Relaxed structures: SnSiO4

Biaxial strain was applied to SnSiO4 in the (001) plane. Positive strain is tensile. Indices refer to the conventional cell of the ordered crystal (P-421m). The atoms and the rest of the lattice relaxed, so that the only stress is the imposed one.

SnSiO4 (P-421m), -0.75% biaxial strain in the (001) plane, relaxed in PBE (VASP):
{"group": "P-42_1m", "cell": {"a": 4.491, "c": 6.001}, "sites": [["O", "4e", 0.1809, 0.6809, 0.1543], ["O", "4e", 0.2036, 0.7036, 0.598], ["Si", "2c", 0, 0.5, 0.387], ["Sn", "2c", 0, 0.5, 0.8653]]}

SnSiO4 (P-421m), +0.75% biaxial strain in the (001) plane, relaxed in PBE (VASP):
{"group": "P-42_1m", "cell": {"a": 4.559, "c": 5.95}, "sites": [["O", "4e", 0.1805, 0.6805, 0.1546], ["O", "4e", 0.2012, 0.7012, 0.5976], ["Si", "2c", 0, 0.5, 0.3864], ["Sn", "2c", 0, 0.5, 0.8658]]}

SnSiO4 (P-421m), +1.5% biaxial strain in the (001) plane, relaxed in PBE (VASP):
{"group": "P-42_1m", "cell": {"a": 4.593, "c": 5.927}, "sites": [["O", "4e", 0.1802, 0.6802, 0.1548], ["O", "4e", 0.1998, 0.6998, 0.5974], ["Si", "2c", 0, 0.5, 0.3862], ["Sn", "2c", 0, 0.5, 0.8661]]}

SnSiO4 (P-421m), +1.5% biaxial strain in the (001) plane, other dimensions held, relaxed in PBE (VASP):
{"group": "P-42_1m", "cell": {"a": 4.593, "c": 5.975}, "sites": [["O", "4e", 0.18, 0.68, 0.1547], ["O", "4e", 0.1996, 0.6996, 0.5974], ["Si", "2c", 0, 0.5, 0.3864], ["Sn", "2c", 0, 0.5, 0.8658]]}
